HfSnZr2O6Se2 (Fmm2)

HfSnZr2O6Se2 was derived from HfZrO3S (Pmm2; itself made from HfO2 by substitution) by replacing 50% of the Hf by Sn in an ordered pattern, then replacing S by Se.

PBEsol: plane-wave DFT, gave the structure
r2SCAN: meta-GGA DFT, relaxed for itself

Computing times, on virtual CPUs of a shared Intel Xeon (Granite Rapids) server
Method | k-points | One run
PBEsol | 7×7×7 | 4.1 min on 2 CPUs
r2SCAN | 7×7×7 | 3.6 min on 2 CPUs
One run is the wall time to compute the 12-atom cell from scratch, at fixed geometry with those k-points, plus any analysis of its bands, orbitals and charges, which differs between methods.

{"space_group": "Fmm2 (No. 42)", "abc_angstrom": [7.258, 7.558, 13.42], "angles": [90, 90, 90], "sites": [["O", "8c", 0, 0.2528, 0.0422], ["O", "8c", 0, 0.2678, 0.3493], ["O", "8d", 0.2255, 0, 0.4156], ["Se", "8d", 0.2195, 0, 0.1636], ["Zr", "8b", 0.25, 0.25, 0.4836], ["Sn", "4a", 0, 0, 0.7706], ["Hf", "4a", 0, 0, 0.3208]]}

Hf has 4 O at 2.06 to 2.07 and 2 Se at 2.64 Å; Zr has 4 O at 1.98 to 2.11 Å; Sn has 2 O at 2.05 and 2 Se at 2.49 Å.

Property | Method and value
Band gap (eV) | PBEsol gives 1.27, r2SCAN gives 1.72
Formation energy (eV/atom) | PBEsol gives −2.447, r2SCAN gives −2.635
Volume per atom (Å³) | PBEsol gives 15.34, r2SCAN gives 15.73
Harmonic-mean electron mass (m_e) | PBEsol gives 0.378, r2SCAN gives 0.450
Harmonic-mean hole mass (m_e) | PBEsol gives 0.72, r2SCAN gives 0.76

In PBEsol the gap is indirect; the valence edge is mainly Se p. The machine-learned potential SevenNet-0 has no result, as it relaxes the crystal to another structure.